Relaxed structures: Mn3Ga

A uniaxial stress strained Mn3Ga along [111]. Positive strain is tensile. The atoms and the rest of the lattice relaxed, so that the only stress is the imposed one.

Mn3Ga (Pm-3n), spin-polarized, relaxed in PBEsol (GPAW):
{"group": "Pm-3n", "cell": {"a": 4.479}, "sites": [["Ga", "2a", 0, 0, 0], ["Mn", "6c", 0, 0.5, 0.25]]}

Mn3Ga (Pm-3n), spin-polarized, relaxed in revPBE (our DFT code) (doubtful):
{"group": "Pm-3n", "cell": {"a": 4.561}, "sites": [["Ga", "2a", 0, 0, 0], ["Mn", "6c", 0, 0.5, 0.25]]}

Mn3Ga (Pm-3n), -0.5% uniaxial strain along [111], spin-polarized, relaxed in PBEsol (GPAW):
{"group": "R-3c", "cell": {"a": 6.347, "c": 7.72}, "sites": [["Ga", "6b", 0, 0, 0], ["Mn", "18e", 0, 0.2509, 0.75]]}

Mn3Ga (Pm-3n), -0.5% uniaxial strain along [111], spin-polarized, relaxed in r2SCAN (our DFT code) (doubtful):
{"group": "R-3c", "cell": {"a": 7.039, "c": 8.569}, "sites": [["Ga", "6b", 0, 0, 0], ["Mn", "18e", 0, 0.25, 0.75]]}

Mn3Ga (Pm-3n), +0.5% uniaxial strain along [111], spin-polarized, relaxed in PBEsol (GPAW):
{"group": "R-3c", "cell": {"a": 6.324, "c": 7.797}, "sites": [["Ga", "6b", 0, 0, 0], ["Mn", "18e", 0, 0.2493, 0.75]]}

Mn3Ga (Pm-3n), +0.5% uniaxial strain along [111], spin-polarized, relaxed in r2SCAN (our DFT code) (doubtful):
{"group": "R-3c", "cell": {"a": 7.024, "c": 8.655}, "sites": [["Ga", "6b", 0, 0, 0], ["Mn", "18e", 0, 0.25, 0.75]]}

Mn3Ga (Pm-3n), +1% uniaxial strain along [111], spin-polarized, relaxed in PBEsol (GPAW):
{"group": "R-3c", "cell": {"a": 6.312, "c": 7.836}, "sites": [["Ga", "6b", 0, 0, 0], ["Mn", "18e", 0, 0.2486, 0.75]]}

Mn3Ga (Pm-3n), +1% uniaxial strain along [111], spin-polarized, relaxed in revPBE (our DFT code) (doubtful):
{"group": "R-3c", "cell": {"a": 6.429, "c": 7.978}, "sites": [["Ga", "6b", 0, 0, 0], ["Mn", "18e", 0, 0.2485, 0.75]]}

Mn3Ga (Pm-3n), +1% uniaxial strain along [111], spin-polarized, relaxed in r2SCAN (our DFT code) (doubtful):
{"group": "R-3c", "cell": {"a": 7.016, "c": 8.698}, "sites": [["Ga", "6b", 0, 0, 0], ["Mn", "18e", 0, 0.25, 0.75]]}

Mn3Ga (Pm-3n), +1% uniaxial strain along [111], other dimensions held, spin-polarized, relaxed in PBEsol (GPAW):
{"group": "R-3c", "cell": {"a": 6.335, "c": 7.836}, "sites": [["Ga", "6b", 0, 0, 0], ["Mn", "18e", 0, 0.2489, 0.75]]}

Mn3Ga (Pm-3n), +1% uniaxial strain along [111], other dimensions held, spin-polarized, relaxed in r2SCAN (our DFT code) (doubtful):
{"group": "R-3c", "cell": {"a": 7.032, "c": 8.698}, "sites": [["Ga", "6b", 0, 0, 0], ["Mn", "18e", 0, 0.2502, 0.75]]}
